Relaxed structures: AlB7N8

In AlB7N8, every Al atom was replaced by Sc or In. Each began in the structure of AlB7N8, and the atoms and the lattice relaxed within its symmetry.

ScB7N8 (Cm), relaxed in r2SCAN+D3(BJ) (VASP):
{"group": "Cm", "cell": {"a": 14.739, "b": 2.56, "c": 8.681, "beta": 113.97}, "sites": [["B", "2a", 0.0049, 0.5, 0.8695], ["B", "2a", 0.0055, 0, 0.1187], ["B", "2a", 0.2469, 0, 0.8604], ["B", "2a", 0.2762, 0, 0.3451], ["B", "2a", 0.31, 0.5, 0.1313], ["B", "2a", 0.4588, 0, 0.3356], ["B", "2a", 0.4916, 0.5, 0.6121], ["N", "2a", 0.0017, 0.5, 0.1999], ["N", "2a", 0.0099, 0, 0.9549], ["N", "2a", 0.2065, 0, 0.6864], ["N", "2a", 0.2491, 0.5, 0.3854], ["N", "2a", 0.2688, 0.5, 0.9564], ["N", "2a", 0.3353, 0, 0.2308], ["N", "2a", 0.491, 0.5, 0.4427], ["N", "2a", 0.4947, 0, 0.6959], ["Sc", "2a", 0.1491, 0.5, 0.5082]]}

ScB7N8 (Cm), relaxed in PBE+D3(BJ) (VASP):
{"group": "Cm", "cell": {"a": 14.764, "b": 2.567, "c": 8.7, "beta": 113.92}, "sites": [["B", "2a", 0.0047, 0.5, 0.8694], ["B", "2a", 0.0053, 0, 0.1188], ["B", "2a", 0.247, 0, 0.8606], ["B", "2a", 0.2765, 0, 0.3452], ["B", "2a", 0.3105, 0.5, 0.1314], ["B", "2a", 0.4589, 0, 0.3355], ["B", "2a", 0.4914, 0.5, 0.6119], ["N", "2a", 0.0017, 0.5, 0.1998], ["N", "2a", 0.0095, 0, 0.9547], ["N", "2a", 0.2063, 0, 0.6864], ["N", "2a", 0.2493, 0.5, 0.3858], ["N", "2a", 0.2691, 0.5, 0.9563], ["N", "2a", 0.3356, 0, 0.2309], ["N", "2a", 0.4908, 0.5, 0.4425], ["N", "2a", 0.4945, 0, 0.6958], ["Sc", "2a", 0.149, 0.5, 0.5082]]}

InB7N8 (Cm), unstable to distortion according to a learned potential, relaxed in r2SCAN+D3(BJ) (VASP):
{"group": "Cm", "cell": {"a": 16.316, "b": 2.531, "c": 8.687, "beta": 96.57}, "sites": [["B", "2a", 0.0058, 0.5, 0.7252], ["B", "2a", 0.007, 0, 0.4754], ["B", "2a", 0.0119, 0, 0.9761], ["B", "2a", 0.0135, 0.5, 0.2249], ["B", "2a", 0.2001, 0, 0.8161], ["B", "2a", 0.2006, 0.5, 0.5702], ["B", "2a", 0.2581, 0.5, 0.0502], ["In", "2a", 0.3164, 0, 0.3751], ["N", "2a", 0.0036, 0, 0.641], ["N", "2a", 0.0068, 0.5, 0.3916], ["N", "2a", 0.0091, 0.5, 0.8923], ["N", "2a", 0.0163, 0, 0.1437], ["N", "2a", 0.1901, 0.5, 0.7344], ["N", "2a", 0.2096, 0, 0.4927], ["N", "2a", 0.2302, 0, 0.9785], ["N", "2a", 0.3209, 0.5, 0.1792]]}
